Relaxed structures: GaAlN2

In GaAlN2, a fraction x of the Ga atoms was replaced by Sc. Every composition used one cell of 12 atoms with 3 of these sites, and the atoms and the lattice relaxed.

ScGa2Al3N6 (Cm), relaxed in PBEsol:
{"group": "Cm", "cell": {"a": 5.491, "b": 9.539, "c": 5.526, "beta": 109.33}, "sites": [["Al", "2a", 0.3311, 0, 0.0012], ["Al", "4b", 0.3338, 0.3311, 0.0006], ["Ga", "4b", 0.3338, 0.1659, 0.4997], ["N", "2a", 0.4435, 0, 0.3631], ["N", "2a", 0.4626, 0.5, 0.8984], ["N", "4b", 0.4597, 0.1656, 0.8799], ["N", "4b", 0.4609, 0.325, 0.3626], ["Sc", "2a", 0.3364, 0.5, 0.5018]]}

Sc2GaAl3N6 (Cm), relaxed in PBEsol:
{"group": "Cm", "cell": {"a": 5.556, "b": 9.627, "c": 5.631, "beta": 109.3}, "sites": [["Al", "2a", 0.0022, 0, 0.0026], ["Al", "4b", 0.499, 0.1651, 0.0022], ["Ga", "2a", 0.4999, 0, 0.4986], ["N", "2a", 0.1258, 0.5, 0.8768], ["N", "2a", 0.1298, 0, 0.3589], ["N", "4b", 0.1153, 0.3404, 0.3571], ["N", "4b", 0.1299, 0.1676, 0.8958], ["Sc", "4b", 0.0019, 0.1676, 0.5014]]}

ScAlN2 (Cm), relaxed in PBEsol:
{"group": "Cm", "cell": {"a": 5.627, "b": 3.249, "c": 5.71, "beta": 109.17}, "sites": [["Al", "2a", 0.0011, 0, 0.0033], ["N", "2a", 0.1181, 0, 0.3545], ["N", "2a", 0.131, 0.5, 0.8929], ["Sc", "2a", 0.4997, 0, 0.4993]]}
